Relaxed structures: ScAlN2

The Sc and Al atoms of ScAlN2 were arranged in different patterns on the sites that they share. All patterns used one cell of 16 atoms with 8 of these sites, and the atoms and the lattice relaxed.

ScAlN2 (R-3m), R-3m order with 25% unlike pairs, relaxed in r2SCAN (VASP):
{"group": "R-3m", "cell": {"a": 3.032, "c": 29.69}, "sites": [["Al", "6c", 0, 0, 0.3724], ["N", "3a", 0, 0, 0], ["N", "3b", 0, 0, 0.5], ["N", "6c", 0, 0, 0.2565], ["Sc", "6c", 0, 0, 0.1218]]}

ScAlN2 (R-3m), R-3m order with 25% unlike pairs, relaxed in PBEsol (Quantum ESPRESSO):
{"group": "R-3m", "cell": {"a": 3.023, "c": 29.539}, "sites": [["Al", "6c", 0, 0, 0.3727], ["N", "3a", 0, 0, 0], ["N", "3b", 0, 0, 0.5], ["N", "6c", 0, 0, 0.2559], ["Sc", "6c", 0, 0, 0.122]]}

ScAlN2 (R-3m), R-3m order with 38% unlike pairs, relaxed in r2SCAN (VASP):
{"group": "R-3m", "cell": {"a": 3.036, "c": 59.23}, "sites": [["Al", "6c", 0, 0, 0.3138], ["Al", "6c", 0, 0, 0.436], ["N", "3a", 0, 0, 0], ["N", "3b", 0, 0, 0.5], ["N", "6c", 0, 0, 0.1217], ["N", "6c", 0, 0, 0.2497], ["N", "6c", 0, 0, 0.3718], ["Sc", "6c", 0, 0, 0.0611], ["Sc", "6c", 0, 0, 0.1892]]}

ScAlN2 (R-3m), R-3m order with 38% unlike pairs, relaxed in PBEsol (Quantum ESPRESSO):
{"group": "R-3m", "cell": {"a": 3.027, "c": 58.897}, "sites": [["Al", "6c", 0, 0, 0.3136], ["Al", "6c", 0, 0, 0.4361], ["N", "3a", 0, 0, 0], ["N", "3b", 0, 0, 0.5], ["N", "6c", 0, 0, 0.122], ["N", "6c", 0, 0, 0.2498], ["N", "6c", 0, 0, 0.3722], ["Sc", "6c", 0, 0, 0.0612], ["Sc", "6c", 0, 0, 0.189]]}

ScAlN2 (R-3m), R-3m order with 12% unlike pairs, relaxed in r2SCAN (VASP):
{"group": "R-3m", "cell": {"a": 3.028, "c": 59.525}, "sites": [["Al", "6c", 0, 0, 0.1861], ["Al", "6c", 0, 0, 0.4417], ["N", "3a", 0, 0, 0], ["N", "3b", 0, 0, 0.5], ["N", "6c", 0, 0, 0.1279], ["N", "6c", 0, 0, 0.2438], ["N", "6c", 0, 0, 0.3781], ["Sc", "6c", 0, 0, 0.0671], ["Sc", "6c", 0, 0, 0.311]]}

ScAlN2 (R-3m), R-3m order with 12% unlike pairs, relaxed in PBEsol (Quantum ESPRESSO):
{"group": "R-3m", "cell": {"a": 3.019, "c": 59.242}, "sites": [["Al", "6c", 0, 0, 0.1862], ["Al", "6c", 0, 0, 0.4412], ["N", "3a", 0, 0, 0], ["N", "3b", 0, 0, 0.5], ["N", "6c", 0, 0, 0.1276], ["N", "6c", 0, 0, 0.2444], ["N", "6c", 0, 0, 0.3778], ["Sc", "6c", 0, 0, 0.0667], ["Sc", "6c", 0, 0, 0.3111]]}
